Relaxed structures: Hg2Zn3S5

A uniaxial stress strained Hg2Zn3S5 along [1-100]. Positive strain is tensile. Indices refer to the conventional cell of the ordered crystal (R3m). The atoms and the rest of the lattice relaxed, so that the only stress is the imposed one.

Hg2Zn3S5 (R3m), relaxed in HSE06 (VASP):
{"group": "R3m", "cell": {"a": 3.96, "c": 49.175}, "sites": [["Hg", "3a", 0, 0, 0.131], ["Hg", "3a", 0, 0, 0.2664], ["S", "3a", 0, 0, 0.0796], ["S", "3a", 0, 0, 0.215], ["S", "3a", 0, 0, 0.486], ["S", "3a", 0, 0, 0.6836], ["S", "3a", 0, 0, 0.9547], ["Zn", "3a", 0, 0, 0.0022], ["Zn", "3a", 0, 0, 0.5337], ["Zn", "3a", 0, 0, 0.7313]]}

Hg2Zn3S5 (R3m), relaxed in PBEsol (VASP):
{"group": "R3m", "cell": {"a": 3.915, "c": 48.806}, "sites": [["Hg", "3a", 0, 0, 0.1306], ["Hg", "3a", 0, 0, 0.2662], ["S", "3a", 0, 0, 0.0793], ["S", "3a", 0, 0, 0.2149], ["S", "3a", 0, 0, 0.4863], ["S", "3a", 0, 0, 0.6836], ["S", "3a", 0, 0, 0.9552], ["Zn", "3a", 0, 0, 0.0024], ["Zn", "3a", 0, 0, 0.5337], ["Zn", "3a", 0, 0, 0.7312]]}

Hg2Zn3S5 (R3m), -1% uniaxial strain along [1-100], relaxed in HSE06 (VASP):
{"group": "Cm", "cell": {"a": 6.791, "b": 3.978, "c": 16.583, "beta": 97.93}, "sites": [["Hg", "2a", 0.2319, 0.5, 0.2011], ["Hg", "2a", 0.3688, 0.5, 0.6075], ["S", "2a", 0.0103, 0.5, 0.5417], ["S", "2a", 0.0463, 0, 0.1356], ["S", "2a", 0.2842, 0.5, 0.3549], ["S", "2a", 0.3204, 0, 0.9491], ["S", "2a", 0.4201, 0.5, 0.7612], ["Zn", "2a", 0.0005, 0, 0.9935], ["Zn", "2a", 0.2701, 0, 0.8062], ["Zn", "2a", 0.4642, 0, 0.3992]]}

Hg2Zn3S5 (R3m), -1% uniaxial strain along [1-100], relaxed in PBEsol (VASP):
{"group": "Cm", "cell": {"a": 6.712, "b": 3.932, "c": 16.459, "beta": 97.9}, "sites": [["Hg", "2a", 0.2317, 0.5, 0.2018], ["Hg", "2a", 0.3694, 0.5, 0.6086], ["S", "2a", 0.01, 0.5, 0.5407], ["S", "2a", 0.0455, 0, 0.1342], ["S", "2a", 0.2849, 0.5, 0.3553], ["S", "2a", 0.3202, 0, 0.9489], ["S", "2a", 0.4202, 0.5, 0.762], ["Zn", "2a", 0.2702, 0, 0.8065], ["Zn", "2a", 0.4647, 0, 0.399], ["Zn", "2a", 0.4999, 0.5, 0.993]]}

Hg2Zn3S5 (R3m), -1% uniaxial strain along [1-100], relaxed in r2SCAN (VASP):
{"group": "Cm", "cell": {"a": 6.748, "b": 3.954, "c": 16.593, "beta": 97.89}, "sites": [["Hg", "2a", 0.2311, 0.5, 0.2021], ["Hg", "2a", 0.3689, 0.5, 0.609], ["S", "2a", 0.0092, 0.5, 0.5403], ["S", "2a", 0.045, 0, 0.1336], ["S", "2a", 0.2847, 0.5, 0.3554], ["S", "2a", 0.3211, 0, 0.9485], ["S", "2a", 0.4204, 0.5, 0.7621], ["Zn", "2a", 0.0014, 0, 0.9931], ["Zn", "2a", 0.2704, 0, 0.8067], ["Zn", "2a", 0.4646, 0, 0.3993]]}

Hg2Zn3S5 (R3m), -2% uniaxial strain along [1-100], relaxed in HSE06 (VASP):
{"group": "Cm", "cell": {"a": 6.723, "b": 3.996, "c": 16.613, "beta": 97.93}, "sites": [["Hg", "2a", 0.2298, 0.5, 0.2014], ["Hg", "2a", 0.368, 0.5, 0.6077], ["S", "2a", 0.006, 0.5, 0.5415], ["S", "2a", 0.0472, 0, 0.1354], ["S", "2a", 0.2836, 0.5, 0.3548], ["S", "2a", 0.3249, 0, 0.9489], ["S", "2a", 0.4198, 0.5, 0.7611], ["Zn", "2a", 0.0036, 0, 0.9937], ["Zn", "2a", 0.2716, 0, 0.8063], ["Zn", "2a", 0.4623, 0, 0.3993]]}

Hg2Zn3S5 (R3m), -2% uniaxial strain along [1-100], relaxed in PBEsol (VASP):
{"group": "Cm", "cell": {"a": 6.645, "b": 3.95, "c": 16.49, "beta": 97.91}, "sites": [["Hg", "2a", 0.229, 0.5, 0.2021], ["Hg", "2a", 0.3686, 0.5, 0.6089], ["S", "2a", 0.0056, 0.5, 0.5405], ["S", "2a", 0.046, 0, 0.1339], ["S", "2a", 0.2844, 0.5, 0.3551], ["S", "2a", 0.3249, 0, 0.9487], ["S", "2a", 0.4202, 0.5, 0.7619], ["Zn", "2a", 0.0032, 0, 0.9931], ["Zn", "2a", 0.2722, 0, 0.8066], ["Zn", "2a", 0.4627, 0, 0.3991]]}

Hg2Zn3S5 (R3m), -2% uniaxial strain along [1-100], relaxed in r2SCAN (VASP):
{"group": "Cm", "cell": {"a": 6.68, "b": 3.974, "c": 16.619, "beta": 97.88}, "sites": [["Hg", "2a", 0.2271, 0.5, 0.2024], ["Hg", "2a", 0.3674, 0.5, 0.6092], ["S", "2a", 0.004, 0.5, 0.5401], ["S", "2a", 0.0449, 0, 0.1334], ["S", "2a", 0.2812, 0.5, 0.3552], ["S", "2a", 0.327, 0, 0.9483], ["S", "2a", 0.4238, 0.5, 0.762], ["Zn", "2a", 0.0057, 0, 0.9932], ["Zn", "2a", 0.2763, 0, 0.8068], ["Zn", "2a", 0.4593, 0, 0.3994]]}

Hg2Zn3S5 (R3m), -3% uniaxial strain along [1-100], relaxed in HSE06 (VASP):
{"group": "Cm", "cell": {"a": 6.654, "b": 4.015, "c": 16.643, "beta": 97.94}, "sites": [["Hg", "2a", 0.1331, 0, 0.392], ["Hg", "2a", 0.2724, 0, 0.7983], ["S", "2a", 0.0804, 0, 0.2391], ["S", "2a", 0.1704, 0.5, 0.0513], ["S", "2a", 0.217, 0, 0.6454], ["S", "2a", 0.4519, 0.5, 0.8649], ["S", "2a", 0.4989, 0, 0.4587], ["Zn", "2a", 0.0397, 0.5, 0.6005], ["Zn", "2a", 0.2264, 0.5, 0.1935], ["Zn", "2a", 0.4931, 0.5, 0.0062]]}

Hg2Zn3S5 (R3m), -3% uniaxial strain along [1-100], relaxed in PBEsol (VASP):
{"group": "Cm", "cell": {"a": 6.577, "b": 3.969, "c": 16.52, "beta": 97.94}, "sites": [["Hg", "2a", 0.1331, 0, 0.3908], ["Hg", "2a", 0.2729, 0, 0.7976], ["S", "2a", 0.0805, 0, 0.2383], ["S", "2a", 0.1693, 0.5, 0.0515], ["S", "2a", 0.2164, 0, 0.645], ["S", "2a", 0.4527, 0.5, 0.8663], ["S", "2a", 0.4999, 0, 0.4597], ["Zn", "2a", 0.0397, 0.5, 0.6007], ["Zn", "2a", 0.2263, 0.5, 0.1933], ["Zn", "2a", 0.4924, 0.5, 0.0067]]}

Hg2Zn3S5 (R3m), -3% uniaxial strain along [1-100], relaxed in r2SCAN (VASP):
{"group": "Cm", "cell": {"a": 6.612, "b": 3.992, "c": 16.65, "beta": 97.91}, "sites": [["Hg", "2a", 0.225, 0.5, 0.2026], ["Hg", "2a", 0.3683, 0.5, 0.6096], ["S", "2a", 0.0007, 0.5, 0.5399], ["S", "2a", 0.0458, 0, 0.133], ["S", "2a", 0.2834, 0.5, 0.3551], ["S", "2a", 0.3299, 0, 0.9481], ["S", "2a", 0.4212, 0.5, 0.762], ["Zn", "2a", 0.0067, 0, 0.993], ["Zn", "2a", 0.2754, 0, 0.807], ["Zn", "2a", 0.4603, 0, 0.3995]]}

Hg2Zn3S5 (R3m), -3% uniaxial strain along [1-100], other dimensions held, relaxed in HSE06 (VASP):
{"group": "Cm", "cell": {"a": 6.654, "b": 3.961, "c": 16.541, "beta": 97.71}, "sites": [["Hg", "2a", 0.1323, 0, 0.3915], ["Hg", "2a", 0.2713, 0, 0.798], ["S", "2a", 0.0799, 0, 0.2389], ["S", "2a", 0.1744, 0.5, 0.0514], ["S", "2a", 0.2157, 0, 0.6453], ["S", "2a", 0.4533, 0.5, 0.8652], ["S", "2a", 0.4946, 0, 0.4589], ["Zn", "2a", 0.0377, 0.5, 0.6007], ["Zn", "2a", 0.2277, 0.5, 0.1935], ["Zn", "2a", 0.4964, 0.5, 0.0065]]}

Hg2Zn3S5 (R3m), -3% uniaxial strain along [1-100], other dimensions held, relaxed in PBEsol (VASP):
{"group": "Cm", "cell": {"a": 6.577, "b": 3.915, "c": 16.416, "beta": 97.67}, "sites": [["Hg", "2a", 0.1323, 0, 0.3904], ["Hg", "2a", 0.2719, 0, 0.7973], ["S", "2a", 0.0794, 0, 0.2381], ["S", "2a", 0.174, 0.5, 0.0516], ["S", "2a", 0.215, 0, 0.6449], ["S", "2a", 0.4543, 0.5, 0.8666], ["S", "2a", 0.4954, 0, 0.46], ["Zn", "2a", 0.0374, 0.5, 0.6009], ["Zn", "2a", 0.2272, 0.5, 0.1933], ["Zn", "2a", 0.4964, 0.5, 0.007]]}

Hg2Zn3S5 (R3m), -3% uniaxial strain along [1-100], other dimensions held, relaxed in r2SCAN (VASP):
{"group": "Cm", "cell": {"a": 6.612, "b": 3.936, "c": 16.553, "beta": 97.65}, "sites": [["Hg", "2a", 0.1323, 0, 0.39], ["Hg", "2a", 0.2739, 0, 0.7969], ["S", "2a", 0.0775, 0, 0.2381], ["S", "2a", 0.1729, 0.5, 0.052], ["S", "2a", 0.2165, 0, 0.6449], ["S", "2a", 0.4557, 0.5, 0.8672], ["S", "2a", 0.4958, 0, 0.4604], ["Zn", "2a", 0.0389, 0.5, 0.6006], ["Zn", "2a", 0.2251, 0.5, 0.1931], ["Zn", "2a", 0.4947, 0.5, 0.0068]]}
